Relaxed structures: IrPdGe

Films of IrPdGe with (100) faces were cut to different thicknesses. Each has the bulk's composition, and bare surfaces. Indices refer to the conventional cell of the ordered crystal (P4/nmm). The in-plane lattice was held at the bulk's, and all atoms relaxed.

The (100) surface of IrPdGe (P4/nmm), 3.8 Å film, relaxed in r2SCAN (VASP):
6
Lattice="3.895 0 0 0 6.2467 0 0 0 14.9185" pbc="T T F"
Ge 1.948 1.528 6.431
Ir 0 6.235 6.52
Pd 1.948 3.98 6.921
Pd 0 2.266 7.998
Ir 1.948 0.012 8.398
Ge 0 4.719 8.488

The (100) surface of IrPdGe (P4/nmm), 5.8 Å film, relaxed in r2SCAN (VASP):
9
Lattice="3.895 0 0 0 6.2467 0 0 0 16.837" pbc="T T F"
Ge 1.948 1.516 6.374
Ir 0 0.046 6.495
Pd 1.948 3.893 6.93
Ir 1.948 0.092 8.419
Pd 0 2.265 8.419
Ge 0 4.734 8.419
Pd 1.948 3.893 9.907
Ir 0 0.046 10.342
Ge 1.948 1.516 10.463

The (100) surface of IrPdGe (P4/nmm), 5.8 Å film, relaxed in PBEsol (VASP):
9
Lattice="3.8399 0 0 0 6.2713 0 0 0 16.837" pbc="T T F"
Ge 1.92 1.556 6.391
Ir 0 0.035 6.519
Pd 1.92 3.935 6.937
Ir 1.92 0.084 8.419
Pd 0 2.23 8.419
Ge 0 4.704 8.419
Pd 1.92 3.935 9.9
Ir 0 0.035 10.318
Ge 1.92 1.556 10.446

The (100) surface of IrPdGe (P4/nmm), 7.7 Å film, relaxed in r2SCAN (VASP):
12
Lattice="3.895 0 0 0 6.2467 0 0 0 18.7555" pbc="T T F"
Ir 0 0.051 6.446
Ge 1.948 1.534 6.402
Pd 1.948 3.928 6.931
Pd 0 2.303 8.328
Ir 1.948 0.082 8.4
Ge 0 4.744 8.358
Ge 1.948 1.503 10.397
Pd 1.948 3.944 10.428
Ir 0 6.164 10.356
Pd 0 2.319 11.825
Ir 1.948 6.196 12.31
Ge 0 4.713 12.354

The (100) surface of IrPdGe (P4/nmm), 9.6 Å film, relaxed in r2SCAN (VASP):
15
Lattice="3.895 0 0 0 6.2467 0 0 0 20.674" pbc="T T F"
Ge 1.948 1.511 6.335
Ir 0 0.037 6.421
Pd 1.948 3.869 6.992
Ir 1.948 0.084 8.345
Ge 0 4.752 8.373
Pd 0 2.301 8.479
Ge 1.948 1.516 10.337
Pd 1.948 3.898 10.337
Ir 0 6.218 10.337
Pd 0 2.301 12.195
Ir 1.948 0.084 12.329
Ge 0 4.752 12.301
Pd 1.948 3.869 13.682
Ir 0 0.037 14.253
Ge 1.948 1.511 14.339
